Relaxed structures: GeSi3

In GeSi3, every Ge atom was replaced by C or Sn. Each began in the structure of GeSi3, and the atoms and the lattice relaxed within its symmetry.

GeSi3 (Cmcm), relaxed in LDA (CP2K):
{"group": "Cmcm", "cell": {"a": 7.686, "b": 10.867, "c": 3.844}, "sites": [["Ge", "4c", 0, 0.3123, 0.75], ["Si", "4c", 0, 0.1851, 0.25], ["Si", "8g", 0.2475, 0.0614, 0.25]]}

SnSi3 (Cmcm), relaxed in LDA (CP2K):
{"group": "Cmcm", "cell": {"a": 7.993, "b": 11.312, "c": 3.986}, "sites": [["Si", "4c", 0, 0.1752, 0.25], ["Si", "8g", 0.2385, 0.0571, 0.25], ["Sn", "4c", 0, 0.3118, 0.75]]}
